Relaxed structures: Li2O

In Li2O, one Li atom in 32 was replaced by K, Cd or Hg. All runs used one cell of 48 atoms, in which the atoms and the lattice relaxed.

Li2O (Fm-3m), relaxed in vdW-DF2 (VASP):
{"group": "Fm-3m", "cell": {"a": 4.645}, "sites": [["Li", "8c", 0.25, 0.25, 0.25], ["O", "4a", 0, 0, 0]]}

Li2O (Fm-3m), relaxed in rev-vdW-DF2 (VASP):
{"group": "Fm-3m", "cell": {"a": 4.622}, "sites": [["Li", "8c", 0.25, 0.25, 0.25], ["O", "4a", 0, 0, 0]]}

Li2O (Fm-3m), relaxed in r2SCAN+D4 (our DFT code):
{"group": "Fm-3m", "cell": {"a": 4.56}, "sites": [["Li", "8c", 0.25, 0.25, 0.25], ["O", "4a", 0, 0, 0]]}

K substituting for Li in Li2O (Fm-3m), 1 in 32, relaxed in HSE06 (our DFT code):
{"group": "I-43m", "cell": {"a": 9.328}, "sites": [["K", "2a", 0, 0, 0], ["Li", "6b", 0, 0, 0.5], ["Li", "8c", 0.2393, 0.2393, 0.7607], ["Li", "12d", 0, 0.25, 0.5], ["Li", "12e", 0, 0, 0.266], ["Li", "24g", 0.012, 0.2537, 0.2537], ["O", "8c", 0.1445, 0.1445, 0.1445], ["O", "24g", 0.1211, 0.1211, 0.6254]]}

K substituting for Li in Li2O (Fm-3m), 1 in 32, relaxed in PBEsol (Quantum ESPRESSO):
{"group": "I-43m", "cell": {"a": 9.346}, "sites": [["K", "2a", 0, 0, 0], ["Li", "6b", 0, 0, 0.5], ["Li", "8c", 0.2394, 0.2394, 0.7606], ["Li", "12d", 0, 0.25, 0.5], ["Li", "12e", 0, 0, 0.2649], ["Li", "24g", 0.0115, 0.2536, 0.2536], ["O", "8c", 0.144, 0.144, 0.144], ["O", "24g", 0.1213, 0.1213, 0.6255]]}

K substituting for Li in Li2O (Fm-3m), 1 in 32, relaxed in r2SCAN (our DFT code):
{"group": "I-43m", "cell": {"a": 9.338}, "sites": [["K", "2a", 0, 0, 0], ["Li", "6b", 0, 0, 0.5], ["Li", "8c", 0.2393, 0.2393, 0.7607], ["Li", "12d", 0, 0.25, 0.5], ["Li", "12e", 0, 0, 0.2652], ["Li", "24g", 0.0117, 0.2537, 0.2537], ["O", "8c", 0.1445, 0.1445, 0.1445], ["O", "24g", 0.1211, 0.1211, 0.6255]]}

K substituting for Li in Li2O (Fm-3m), 1 in 32, relaxed in vdW-DF2 (VASP):
{"group": "I-43m", "cell": {"a": 9.497}, "sites": [["K", "2a", 0, 0, 0], ["Li", "6b", 0, 0, 0.5], ["Li", "8c", 0.2388, 0.2388, 0.7612], ["Li", "12d", 0, 0.25, 0.5], ["Li", "12e", 0, 0, 0.2676], ["Li", "24g", 0.0131, 0.2536, 0.2536], ["O", "8c", 0.1453, 0.1453, 0.1453], ["O", "24g", 0.1209, 0.1209, 0.6252]]}

K substituting for Li in Li2O (Fm-3m), 1 in 32, relaxed in rev-vdW-DF2 (VASP):
{"group": "I-43m", "cell": {"a": 9.432}, "sites": [["K", "2a", 0, 0, 0], ["Li", "6b", 0, 0, 0.5], ["Li", "8c", 0.2395, 0.2395, 0.7605], ["Li", "12d", 0, 0.25, 0.5], ["Li", "12e", 0, 0, 0.2651], ["Li", "24g", 0.0114, 0.2535, 0.2535], ["O", "8c", 0.144, 0.144, 0.144], ["O", "24g", 0.1213, 0.1213, 0.6255]]}

K substituting for Li in Li2O (Fm-3m), 1 in 32, relaxed in r2SCAN+D4 (our DFT code):
{"group": "I-43m", "cell": {"a": 9.313}, "sites": [["K", "2a", 0, 0, 0], ["Li", "6b", 0, 0, 0.5], ["Li", "8c", 0.2393, 0.2393, 0.7607], ["Li", "12d", 0, 0.25, 0.5], ["Li", "12e", 0, 0, 0.2649], ["Li", "24g", 0.0115, 0.2538, 0.2538], ["O", "8c", 0.1445, 0.1445, 0.1445], ["O", "24g", 0.1212, 0.1212, 0.6256]]}

Cd substituting for Li in Li2O (Fm-3m), 1 in 32, spin-polarized, relaxed in HSE06 (our DFT code):
{"group": "I-43m", "cell": {"a": 9.314}, "sites": [["Cd", "2a", 0, 0, 0], ["Li", "6b", 0, 0, 0.5], ["Li", "8c", 0.2407, 0.2407, 0.7593], ["Li", "12d", 0, 0.25, 0.5], ["Li", "12e", 0, 0, 0.2665], ["Li", "24g", 0.0073, 0.2528, 0.2528], ["O", "8c", 0.1416, 0.1416, 0.1416], ["O", "24g", 0.1223, 0.1223, 0.6239]]}

Cd substituting for Li in Li2O (Fm-3m), 1 in 32, spin-polarized, relaxed in PBEsol (Quantum ESPRESSO):
{"group": "I-43m", "cell": {"a": 9.336}, "sites": [["Cd", "2a", 0, 0, 0], ["Li", "6b", 0, 0, 0.5], ["Li", "8c", 0.2406, 0.2406, 0.7594], ["Li", "12d", 0, 0.25, 0.5], ["Li", "12e", 0, 0, 0.2655], ["Li", "24g", 0.0069, 0.2528, 0.2528], ["O", "8c", 0.1415, 0.1415, 0.1415], ["O", "24g", 0.1225, 0.1225, 0.6239]]}

Cd substituting for Li in Li2O (Fm-3m), 1 in 32, spin-polarized, relaxed in r2SCAN (our DFT code):
{"group": "I-43m", "cell": {"a": 9.324}, "sites": [["Cd", "2a", 0, 0, 0], ["Li", "6b", 0, 0, 0.5], ["Li", "8c", 0.2407, 0.2407, 0.7593], ["Li", "12d", 0, 0.25, 0.5], ["Li", "12e", 0, 0, 0.2657], ["Li", "24g", 0.0071, 0.2528, 0.2528], ["O", "8c", 0.1418, 0.1418, 0.1418], ["O", "24g", 0.1224, 0.1224, 0.624]]}

Cd substituting for Li in Li2O (Fm-3m), 1 in 32, spin-polarized, relaxed in vdW-DF2 (VASP):
{"group": "I-43m", "cell": {"a": 9.493}, "sites": [["Cd", "2a", 0, 0, 0], ["Li", "6b", 0, 0, 0.5], ["Li", "8c", 0.239, 0.239, 0.761], ["Li", "12d", 0, 0.25, 0.5], ["Li", "12e", 0, 0, 0.2673], ["Li", "24g", 0.0097, 0.2532, 0.2532], ["O", "8c", 0.1444, 0.1444, 0.1444], ["O", "24g", 0.1217, 0.1217, 0.6243]]}

Cd substituting for Li in Li2O (Fm-3m), 1 in 32, spin-polarized, relaxed in rev-vdW-DF2 (VASP):
{"group": "I-43m", "cell": {"a": 9.421}, "sites": [["Cd", "2a", 0, 0, 0], ["Li", "6b", 0, 0, 0.5], ["Li", "8c", 0.2404, 0.2404, 0.7596], ["Li", "12d", 0, 0.25, 0.5], ["Li", "12e", 0, 0, 0.2654], ["Li", "24g", 0.0072, 0.2528, 0.2528], ["O", "8c", 0.1419, 0.1419, 0.1419], ["O", "24g", 0.1224, 0.1224, 0.6242]]}

Cd substituting for Li in Li2O (Fm-3m), 1 in 32, spin-polarized, relaxed in r2SCAN+D4 (our DFT code):
{"group": "I-43m", "cell": {"a": 9.298}, "sites": [["Cd", "2a", 0, 0, 0], ["Li", "6b", 0, 0, 0.5], ["Li", "8c", 0.2406, 0.2406, 0.7594], ["Li", "12d", 0, 0.25, 0.5], ["Li", "12e", 0, 0, 0.2656], ["Li", "24g", 0.007, 0.2529, 0.2529], ["O", "8c", 0.1419, 0.1419, 0.1419], ["O", "24g", 0.1224, 0.1224, 0.624]]}

Hg substituting for Li in Li2O (Fm-3m), 1 in 32, spin-polarized, relaxed in HSE06 (our DFT code):
{"group": "I-43m", "cell": {"a": 9.33}, "sites": [["Hg", "2a", 0, 0, 0], ["Li", "6b", 0, 0, 0.5], ["Li", "8c", 0.2384, 0.2384, 0.7616], ["Li", "12d", 0, 0.25, 0.5], ["Li", "12e", 0, 0, 0.2659], ["Li", "24g", 0.0094, 0.2534, 0.2534], ["O", "8c", 0.1452, 0.1452, 0.1452], ["O", "24g", 0.1217, 0.1217, 0.6245]]}

Hg substituting for Li in Li2O (Fm-3m), 1 in 32, spin-polarized, relaxed in PBEsol (Quantum ESPRESSO):
{"group": "I-43m", "cell": {"a": 9.353}, "sites": [["Hg", "2a", 0, 0, 0], ["Li", "6b", 0, 0, 0.5], ["Li", "8c", 0.2382, 0.2382, 0.7618], ["Li", "12d", 0, 0.25, 0.5], ["Li", "12e", 0, 0, 0.2648], ["Li", "24g", 0.0089, 0.2534, 0.2534], ["O", "8c", 0.1453, 0.1453, 0.1453], ["O", "24g", 0.1218, 0.1218, 0.6245]]}

Hg substituting for Li in Li2O (Fm-3m), 1 in 32, spin-polarized, relaxed in r2SCAN (our DFT code):
{"group": "I-43m", "cell": {"a": 9.342}, "sites": [["Hg", "2a", 0, 0, 0], ["Li", "6b", 0, 0, 0.5], ["Li", "8c", 0.2382, 0.2382, 0.7618], ["Li", "12d", 0, 0.25, 0.5], ["Li", "12e", 0, 0, 0.265], ["Li", "24g", 0.0092, 0.2535, 0.2535], ["O", "8c", 0.1456, 0.1456, 0.1456], ["O", "24g", 0.1217, 0.1217, 0.6246]]}

Hg substituting for Li in Li2O (Fm-3m), 1 in 32, spin-polarized, relaxed in vdW-DF2 (VASP):
{"group": "I-43m", "cell": {"a": 9.518}, "sites": [["Hg", "2a", 0, 0, 0], ["Li", "6b", 0, 0, 0.5], ["Li", "8c", 0.2362, 0.2362, 0.7638], ["Li", "12d", 0, 0.25, 0.5], ["Li", "12e", 0, 0, 0.2672], ["Li", "24g", 0.0123, 0.2541, 0.2541], ["O", "8c", 0.1485, 0.1485, 0.1485], ["O", "24g", 0.1209, 0.1209, 0.6246]]}

Hg substituting for Li in Li2O (Fm-3m), 1 in 32, spin-polarized, relaxed in rev-vdW-DF2 (VASP):
{"group": "I-43m", "cell": {"a": 9.439}, "sites": [["Hg", "2a", 0, 0, 0], ["Li", "6b", 0, 0, 0.5], ["Li", "8c", 0.2379, 0.2379, 0.7621], ["Li", "12d", 0, 0.25, 0.5], ["Li", "12e", 0, 0, 0.2648], ["Li", "24g", 0.0093, 0.2535, 0.2535], ["O", "8c", 0.1458, 0.1458, 0.1458], ["O", "24g", 0.1217, 0.1217, 0.6247]]}

Hg substituting for Li in Li2O (Fm-3m), 1 in 32, spin-polarized, relaxed in r2SCAN+D4 (our DFT code):
{"group": "I-43m", "cell": {"a": 9.316}, "sites": [["Hg", "2a", 0, 0, 0], ["Li", "6b", 0, 0, 0.5], ["Li", "8c", 0.2382, 0.2382, 0.7618], ["Li", "12d", 0, 0.25, 0.5], ["Li", "12e", 0, 0, 0.2649], ["Li", "24g", 0.0091, 0.2536, 0.2536], ["O", "8c", 0.1457, 0.1457, 0.1457], ["O", "24g", 0.1217, 0.1217, 0.6246]]}
